Relaxed structures: K2I3Br

In K2I3Br, every K atom was replaced by Na, Rb or Cs. Each began in the structure of K2I3Br, and the atoms and the lattice relaxed within its symmetry.

K2I3Br (C2/m), relaxed in PBEsol (GPAW):
{"group": "C2/m", "cell": {"a": 9.491, "b": 5.18, "c": 12.769, "beta": 109.48}, "sites": [["Br", "2a", 0, 0, 0], ["I", "2d", 0, 0.5, 0.5], ["I", "4i", 0.0265, 0, 0.2198], ["K", "4i", 0.2421, 0, 0.6539]]}

K2I3Br (C2/m), relaxed in r2SCAN (VASP):
{"group": "C2/m", "cell": {"a": 9.387, "b": 5.171, "c": 13.164, "beta": 110.08}, "sites": [["Br", "2a", 0, 0, 0], ["I", "2c", 0, 0, 0.5], ["I", "4i", 0.205, 0, 0.2077], ["K", "4i", 0.0972, 0.5, 0.3432]]}

Rb2I3Br (C2/m), held on the lattice of K2I3Br, relaxed in PBEsol (GPAW):
{"group": "C2/m", "cell": {"a": 9.491, "b": 5.182, "c": 12.766, "beta": 109.44}, "sites": [["Br", "2a", 0, 0, 0], ["I", "2d", 0, 0.5, 0.5], ["I", "4i", 0.0096, 0, 0.2145], ["Rb", "4i", 0.2493, 0.5, 0.3459]]}
